Relaxed structures: InGa3Al2N6

Biaxial strain was applied to InGa3Al2N6 in the (110) plane. Positive strain is tensile. The atoms and the rest of the lattice relaxed, so that the only stress is the imposed one.

InGa3Al2N6 (P-4m2), -0.75% biaxial strain in the (110) plane, relaxed in PBE:
{"group": "C222", "cell": {"a": 4.543, "b": 4.613, "c": 13.664}, "sites": [["Al", "4j", 0, 0.5, 0.1582], ["Ga", "2a", 0, 0, 0], ["Ga", "4i", 0, 0, 0.3163], ["In", "2c", 0, 0.5, 0.5], ["N", "4k", 0.25, 0.25, 0.2333], ["N", "4k", 0.25, 0.25, 0.6024], ["N", "4k", 0.25, 0.25, 0.9169]]}

InGa3Al2N6 (P-4m2), -1.5% biaxial strain in the (110) plane, relaxed in PBE:
{"group": "C222", "cell": {"a": 4.508, "b": 4.648, "c": 13.56}, "sites": [["Al", "4j", 0, 0.5, 0.1581], ["Ga", "2a", 0, 0, 0], ["Ga", "4i", 0, 0, 0.3161], ["In", "2c", 0, 0.5, 0.5], ["N", "4k", 0.25, 0.25, 0.2331], ["N", "4k", 0.25, 0.25, 0.6025], ["N", "4k", 0.25, 0.25, 0.9169]]}

InGa3Al2N6 (P-4m2), -2.25% biaxial strain in the (110) plane, relaxed in PBE:
{"group": "C222", "cell": {"a": 4.474, "b": 4.682, "c": 13.457}, "sites": [["Al", "4j", 0, 0.5, 0.158], ["Ga", "2a", 0, 0, 0], ["Ga", "4i", 0, 0, 0.316], ["In", "2c", 0, 0.5, 0.5], ["N", "4k", 0.25, 0.25, 0.2329], ["N", "4k", 0.25, 0.25, 0.6026], ["N", "4k", 0.25, 0.25, 0.9169]]}

InGa3Al2N6 (P-4m2), -2.25% biaxial strain in the (110) plane, other dimensions held, relaxed in PBE:
{"group": "C222", "cell": {"a": 4.474, "b": 4.577, "c": 13.457}, "sites": [["Al", "4j", 0, 0.5, 0.158], ["Ga", "2a", 0, 0, 0], ["Ga", "4i", 0, 0, 0.316], ["In", "2c", 0, 0.5, 0.5], ["N", "4k", 0.25, 0.25, 0.233], ["N", "4k", 0.25, 0.25, 0.6027], ["N", "4k", 0.25, 0.25, 0.917]]}
